Crystal record: Y2Sc4AlGaN8 (Cmmm)

Y2Sc4AlGaN8 was built from YSc2InN4 (I4/mmm; itself made from YSc3N4 by substitution) by replacing In by Al, then replacing 50% of the Al by Ga in an ordered pattern.

Method
PBEsol: plane-wave DFT (our DFT code), gave the structure
HSE06: hybrid DFT (our DFT code), at the PBEsol geometry
PET-OMAD-S: machine-learned potential, relaxed for itself

Computing times, on virtual CPUs of a shared Intel Xeon (Granite Rapids) server
Method | k-points | One run
PBEsol (our DFT code) | 5×5×4 | 73 s on 1 CPU
SCAN (VASP) | 5×5×4 | not given
HSE06 (our DFT code) | 3×3×2 | 2.5 min on 1 CPU
PET-OMAD-S | n/a | 1.6 s on 1 CPU
One run is the wall time to compute the 16-atom cell from scratch, at fixed geometry with those k-points, plus any analysis of its bands, orbitals and charges, which differs between methods.

A machine-learned potential finds that this structure, once disturbed, distorts and gains at least 14 meV per atom.

Structure
The crystal is orthorhombic (Cmmm). Its primitive cell in fractional coordinates:
a, b, c = 5.459, 5.459, 6.487 Å; α, β, γ = 90°, 90°, 107.11°
N 0.241 0.241 0.2587
N 0.759 0.759 0.7413
N 0.7327 0.2673 0
N 0.234 0.766 0.5
N 0.241 0.241 0.7413
N 0.759 0.759 0.2587
N 0.2673 0.7327 0
N 0.766 0.234 0.5
Sc 0 0.5 0.253
Sc 0.5 0 0.747
Sc 0 0.5 0.747
Sc 0.5 0 0.253
Y 0 0 0
Y 0.5 0.5 0.5
Ga 0.5 0.5 0
Al 0 0 0.5

Properties
Property | PBEsol | HSE06 | PET-OMAD-S
Band gap (eV) | 0.37 | 1.46 | n/a
Formation energy (eV/atom) | −1.539 | n/a | −1.572
Volume per atom (Å³) | 11.55 | n/a | 11.52
Bulk modulus (GPa) | 197 | n/a | 190
Harmonic-mean electron mass (m_e) | 0.260 | n/a | n/a

In PBEsol the gap is direct in this ordered cell; the valence edge is mainly N p; the conduction edge is mainly Sc d.

Stability
At 0 K, PBEsol finds it unstable, with imaginary vibration at the zone centre (down to 167i cm⁻¹).